Orthorhombic TbCo2Ge from first principles

The starting structure is that of PrPd2Ge (Pnma), with Pr replaced by Tb, and Pd replaced by Co.

Method
VASP relaxed the atoms and the lattice in PBE, with PBE PAW potentials (Co, Ge_d, Tb_3), a 520 eV cutoff, Gaussian smearing of 0.1 eV and 4×4×5 k-points along the computed cell's own vectors. The spins are collinear and spin–orbit coupling is left out, so no moment has an orbital part. An atom's moment is the part within a sphere round it, so the atoms' moments needn't add up to the cell's. In a test, such moments on V to Ni lay typically 0.2 to 0.4 μB from measured ordered moments. In a test, a search of spin orders like the one below ended with antiparallel spins for three in four known antiferromagnets, and with parallel ones for seven in eight ferromagnets.

Computing times, on virtual CPUs of a shared server
Method | k-points | Work | Runs | Total CPU time
PBE (VASP) | 4×4×5 | 1 cell of 16 atoms, relaxed | 5 | 3.7 h
A total includes any relaxation, mostly from another method's geometry, and further runs for band edges, spin states, other properties or references, whose cells and meshes can differ.

A machine-learned potential finds that the relaxed structure, once disturbed, distorts and gains about 38 meV per atom or more. The 4f electrons of Tb are frozen in the core, as in Tb³⁺, so no computed moment includes theirs. By Hund's rules the free ion has 9 μB, from spin and orbit together, and a crystal's field can lower that. The PBE formation energy is against the pure elements, each relaxed by the same method, and has no fitted corrections. In a test on known compounds, such values lay typically 0.05 eV per atom from measured enthalpies, and over 0.18 in one case of ten. It doesn't show whether the crystal is stable against other compounds.

Structure
The crystal is orthorhombic, Pnma (No. 62), with a = 7.182 Å, b = 6.428 Å, c = 5.505 Å. These and the sites are of the conventional cell, and the computed one has 16 atoms.

Element | Site | Position | Spin moment in PBE, without the 4f electrons of Tb (μB)
Co | 8d | 0.3308, 0.0574, 0.4119 | 0.66
Ge | 4c | 0.1218, 1/4, 0.1537 | −0.01
Tb | 4c | 0.0312, 3/4, 0.3512 | −0.10

Results
Net spin moment of the 16-atom cell, without the 4f electrons of Tb: PBE gives 4.66 μB
Formation energy: PBE gives −0.373 eV/atom
Volume: PBE gives 15.88 Å³ per atom

In PBE the state given has parallel spins, and no gap or one of under 0.1 eV. Its spins started with sizes of 2.5 μB on Co. The crystal was first relaxed from a start with parallel spins, and two other patterns of signs were then tried at that geometry. The first state is the one given. The nearest other had no atom with a moment of 0.1 μB or more, with a net moment of 0.00 μB for this cell, and lay 14 meV per atom of Co above it. An order that wasn't tried may lie lower. The relaxation kept the symmetry of the atoms and their starting spins. Any distortions of under 0.02 Å were then averaged out.